Relaxed structures: TiSe2

The amount of P in TiSe2 was varied, by putting it in place of one Se atom in cells of 27, 12 and 6 atoms. In each cell the atoms and the lattice relaxed.

P substituting for Se in TiSe2 (P-3m1), 5.56% P, relaxed in PBE+D3(BJ) (VASP):
{"group": "R3m", "cell": {"a": 10.423, "c": 17.437}, "sites": [["P", "3a", 0, 0, 0.6941], ["Se", "3a", 0, 0, 0.0218], ["Se", "3a", 0, 0, 0.3553], ["Se", "9b", 0.1099, 0.555, 0.5339], ["Se", "9b", 0.1109, 0.2219, 0.5337], ["Se", "9b", 0.111, 0.5555, 0.8666], ["Se", "18c", 0.0001, 0.3327, 0.6886], ["Ti", "9b", 0.216, 0.108, 0.7763], ["Ti", "9b", 0.2219, 0.4437, 0.7773], ["Ti", "9b", 0.2219, 0.111, 0.4447]]}

P substituting for Se in TiSe2 (P-3m1), 12.5% P, relaxed in PBE+D3(BJ) (VASP):
12
Lattice="-3.4627 -0.0065 -5.753 3.4627 -0.0065 -5.753 3.4627 -5.9973 -0.0067" pbc="T T T"
Se 1.751 -4.998 -7.326
Se 5.174 -4.998 -7.326
Se 0 -1.997 -7.303
Se 3.463 -2.02 -7.293
Ti 0 -5.962 -5.749
Ti 3.463 -6.003 -5.743
Ti -1.695 -3.027 -5.73
Ti 1.695 -3.027 -5.73
P 0 -4.013 -4.295
Se 3.463 -4.012 -4.193
Se -1.729 -1.002 -4.198
Se 1.729 -1.002 -4.198

P substituting for Se in TiSe2 (P-3m1), 25% P, relaxed in PBE+D3(BJ) (VASP):
6
Lattice="3.3832 0 0 -1.6916 2.93 0 0 0 11.4498" pbc="T T T"
Ti 0 0 0.132
P 0 1.953 1.656
Se 1.692 0.977 4.011
Ti 0 0 5.635
Se 0 1.953 7.223
Se 1.692 0.977 9.968
